SrCaIr3Rh (R3m)

This crystal was modelled from Sr2Ir3Rh (R-3m) by replacing 50% of the Sr by Ca in an ordered pattern.

How was it computed?
We optimised the atoms and lattice with plane-wave r2SCAN in VASP, keeping the symmetry. For comparison we relaxed it with PBEsol (Quantum ESPRESSO), the machine-learned potential PET-MAD-S 1.6 and OFR2 (VASP).

Computing times, on virtual CPUs of a shared Intel Xeon server
Method | k-points | One run
r2SCAN (VASP) | 9×9×9 | not given
r2SCAN (GPAW) | 9×9×9 | 3.5 min on 8 CPUs
PBEsol (Quantum ESPRESSO) | 9×9×9 | not given
OFR2 (VASP) | 9×9×9 | not given
PET-MAD-S 1.6 | n/a | under 1 s on 1 CPU
PBEsol+DMFT (w2dynamics) | 8×8×8 | not given
One run is the wall time to compute the 6-atom cell from scratch, at fixed geometry with those k-points, plus any analysis of its bands, orbitals and charges, which differs between methods. DMFT's k-points and times are for primitive cells, which can have fewer atoms, and one run covers its bands and all the iterations of its loop.

OFR2 is an orbital-free form of r2SCAN, made for metals, which takes the density's Laplacian in place of the kinetic energy density. The density of states is a broadened average over interpolated bands, and can be 20% or more from the value at the Fermi level itself.

Where are the atoms?
The crystal is trigonal, R3m (No. 160, hexagonal axes), with a = 5.344 Å, c = 13.435 Å. Its sites are Ca 3a (0, 0, 0.6239); Sr 3a (0, 0, 0.3753); Rh 3a (0, 0, 0.9994); Ir 9b (0.3333, 0.1666, 0.1671).

What does the calculation predict?
Property | Method and value
Formation energy (eV/atom) | r2SCAN gives −0.412, PBEsol gives −0.303, PET-MAD-S 1.6 gives −0.410, OFR2 gives −0.361
Volume per atom (Å³) | r2SCAN gives 18.46, PBEsol gives 17.99, PET-MAD-S 1.6 gives 18.38, OFR2 gives 18.13
Bulk modulus (GPa) | PET-MAD-S 1.6 gives 146
Density of states within 0.4 eV of E_F (states/eV per atom) | r2SCAN gives 0.90, PBEsol gives 0.98, OFR2 gives 0.98

It has no band gap in r2SCAN, and the states at the Fermi level are mainly Ir d. Dynamical mean-field theory (PBEsol+DMFT in w2dynamics; U = 4.5 eV and J = 0.67 eV on Rh d) describes the paramagnet at 600 K. Such results depend on U and J. The paramagnet is a Fermi liquid. It has a mass enhancement of 1.0 and no large unscreened d moment.

What is known of its stability?
At 0 K, PET-MAD-S 1.6 finds no imaginary vibration in a supercell of 48 atoms. Its r2SCAN energy of mixing from Sr2Ir3Rh and Ca2Ir3Rh in the R-3m structure is +12 meV/atom.